Relaxed structures: SrCaRu2O6

In SrCaRu2O6 at 8 GPa, every Ru atom was replaced by Ti or Ta. Each began in the structure of SrCaRu2O6, and the atoms and the lattice relaxed at 8 GPa within its symmetry.

SrCaTi2O6 (P4/mmm), at 8 GPa, relaxed in PBEsol (VASP):
{"group": "P4/mmm", "cell": {"a": 3.82, "c": 7.637}, "sites": [["Ca", "1d", 0.5, 0.5, 0.5], ["O", "1a", 0, 0, 0], ["O", "1b", 0, 0, 0.5], ["O", "4i", 0, 0.5, 0.2555], ["Sr", "1c", 0.5, 0.5, 0], ["Ti", "2g", 0, 0, 0.2529]]}

SrCaTa2O6 (P4/mmm), at 8 GPa, relaxed in PBEsol (VASP):
{"group": "P4/mmm", "cell": {"a": 3.956, "c": 7.911}, "sites": [["Ca", "1d", 0.5, 0.5, 0.5], ["O", "1a", 0, 0, 0], ["O", "1b", 0, 0, 0.5], ["O", "4i", 0, 0.5, 0.2534], ["Sr", "1c", 0.5, 0.5, 0], ["Ta", "2g", 0, 0, 0.2521]]}
